ReMoSe4 (P-3m1)

ReMoSe4 was built from WMoSe4 (P-3m1; itself made from WSe2 by substitution) by replacing W by Re.

PBE+D3(BJ): plane-wave DFT (GPAW), gave the structure

Computing times, on virtual CPUs of a shared server
Method | k-points | One run
PBE+D3(BJ) (GPAW) | 11×11×1 | 3.1 min on 2 CPUs
r2SCAN+rVV10 (VASP) | 11×11×1 | not given
One run is the wall time to compute the 12-atom cell from scratch, at fixed geometry with those k-points, plus any analysis of its bands, orbitals and charges, which differs between methods.

A machine-learned potential finds that this structure, once disturbed, distorts and gains at least 33 meV per atom. The density of states is a broadened average over interpolated bands, and can be 20% or more from the value at the Fermi level itself.

Property | PBE+D3(BJ)
Formation energy (eV/atom) | −0.389
Volume per atom (Å³) | 19.43
Density of states within 0.4 eV of E_F (states/eV per atom) | 0.47

It has no band gap in PBE+D3(BJ), and the states at the Fermi level are mainly Re d.

data_ReMoSe4
_symmetry_space_group_name_H-M 'P-3m1'
_symmetry_Int_Tables_number 164
_cell_length_a 3.266
_cell_length_b 3.266
_cell_length_c 25.242
_cell_angle_alpha 90
_cell_angle_beta 90
_cell_angle_gamma 120
loop_
_atom_site_label
_atom_site_fract_x
_atom_site_fract_y
_atom_site_fract_z
Se1 0.3333 0.6667 0.1898
Se2 0.3333 0.6667 0.0569
Se3 0.6667 0.3333 0.3074
Se4 0.6667 0.3333 0.4405
Mo1 0.3333 0.6667 0.374
Re1 0.6667 0.3333 0.1242